Crystal record: Sc3InAlN5 (I4mm)

The starting structure is that of ScN (Fm-3m), with 1/5 of the Sc replaced by In and 1/5 of the Sc replaced by Al in one ordered arrangement.

The geometry is from PBEsol (Quantum ESPRESSO, 50 Ry cutoff) under symmetry constraints. Values from the machine-learned potential SevenNet-l3i5 follow a separate relaxation.

Computing times, on virtual CPUs of a shared server
Method | k-points | One run
PBEsol (Quantum ESPRESSO) | 8×8×8 | 2.1 min on 8 CPUs
SevenNet-l3i5 | n/a | under 1 s on 1 CPU
One run is the wall time to compute the 10-atom cell from scratch, at fixed geometry with those k-points, plus any analysis of its bands, orbitals and charges, which differs between methods.

data_Sc3InAlN5
_symmetry_space_group_name_H-M 'I4mm'
_symmetry_Int_Tables_number 107
_cell_length_a 3.145
_cell_length_b 3.145
_cell_length_c 22.211
_cell_angle_alpha 90
_cell_angle_beta 90
_cell_angle_gamma 90
loop_
_atom_site_label
_atom_site_fract_x
_atom_site_fract_y
_atom_site_fract_z
N1 0 0 0.1008
N2 0 0 0.6939
N3 0 0 0.295
N4 0 0 0.9009
N5 0 0 0.5101
Al1 0 0 0.6011
Sc1 0 0 0.0061
Sc2 0 0 0.1949
Sc3 0 0 0.796
In1 0 0 0.4011

Sc has 6 N at 2.09 to 2.34 Å; Al has 6 N at 2.02 to 2.22 Å; In has 6 N at 2.22 to 2.42 Å.

Band gap (eV): PBEsol gives 0.30
Formation energy (eV/atom): PBEsol gives −1.408, SevenNet-l3i5 gives −1.274
Volume per atom (Å³): PBEsol gives 10.98, SevenNet-l3i5 gives 11.33
Harmonic-mean electron mass (m_e): PBEsol gives 0.239
Harmonic-mean hole mass (m_e): PBEsol gives 0.34

In PBEsol the gap is direct; the valence edge is mainly N p; the conduction edge is mainly Sc d.

At 0 K, SevenNet-l3i5 finds it unstable, with imaginary vibration at the zone centre (down to 182i cm⁻¹).